Computed properties of W5Rh (P4/mmm)

This crystal was modelled from Cr5Rh (P4/mmm) by replacing Cr by W.

Structure relaxed by r2SCAN in our DFT code. Also run on that structure: the hybrid HSE06 (VASP). Relaxed separately: PBEsol (our DFT code) and the machine-learned potential SevenNet-0.

Computing times, on virtual CPUs of a shared AMD EPYC server
Method | k-points | One run
r2SCAN (our DFT code) | 14×14×5 | 51 s on 1 CPU
r2SCAN (VASP) | 14×14×5 | not given
PBEsol (our DFT code) | 14×14×5 | 33 s on 1 CPU
MS2 (VASP) | 14×14×5 | not given
rMS-RPBEl (VASP) | 14×14×5 | not given
HSEsol (our DFT code) | 11×11×4 | 35 s on 6 CPUs
HSE06 (VASP) | 12×12×4 | not given
SevenNet-0 | n/a | under 1 s on 1 CPU
PBEsol+DMFT (w2dynamics) | 14×14×6 | not given
One run is the wall time to compute the 6-atom cell from scratch, at fixed geometry with those k-points, plus any analysis of its bands, orbitals and charges, which differs between methods. HSE06 (VASP) takes its exact exchange from every second k-point along each axis. DMFT's k-points and times are for primitive cells, which can have fewer atoms, and one run covers its bands and all the iterations of its loop.

A machine-learned potential finds that this structure, once disturbed, distorts and gains at least 14 meV per atom. HSE06 tends to make a metal's bands too wide and its moments too large, so a GGA is often nearer to measurement. The density of states is a broadened average over interpolated bands, and can be 20% or more from the value at the Fermi level itself.

The crystal is tetragonal (P4/mmm). Its primitive cell in extended XYZ format, in Å:
6
Lattice="3.1745 0 0 0 3.1745 0 0 0 9.319" pbc="T T T"
W 0 0 0
W 0 0 3.094
W 0 0 6.225
W 1.587 1.587 1.59
W 1.587 1.587 7.729
Rh 1.587 1.587 4.659

Formation energy (eV/atom): r2SCAN gives 0.156, PBEsol gives 0.140, SevenNet-0 gives −0.092
Volume per atom (Å³): r2SCAN gives 15.65, PBEsol gives 15.44, SevenNet-0 gives 15.92
Bulk modulus (GPa): r2SCAN gives 305, PBEsol gives 310, SevenNet-0 gives 338
Density of states at E_F (states/eV per atom): r2SCAN gives 0.98, HSE06 gives 0.64, PBEsol gives 1.05
Shear modulus (GPa): r2SCAN gives 102, PBEsol gives 98, SevenNet-0 gives 41
Debye temperature from elasticity (K): r2SCAN gives 318, PBEsol gives 312, SevenNet-0 gives 206
Highest phonon at Γ (cm⁻¹): PBEsol gives 202, SevenNet-0 gives 168

It has no band gap in r2SCAN, and the states at the Fermi level are mainly W d and Rh d. It has none in HSEsol or HSE06 either. The hybrid HSE06 in our DFT code has no result, as its electronic state failed the program's own checks. Dynamical mean-field theory (PBEsol+DMFT in w2dynamics; U = 4.5 eV and J = 0.67 eV on Rh d) describes the paramagnet at 600 K. Such results depend on U and J. The paramagnet is a Fermi liquid. It has a mass enhancement of 1.1 and no large unscreened d moment.

At 0 K, PBEsol finds no imaginary vibration at the zone centre. In r2SCAN it is unstable against its elements.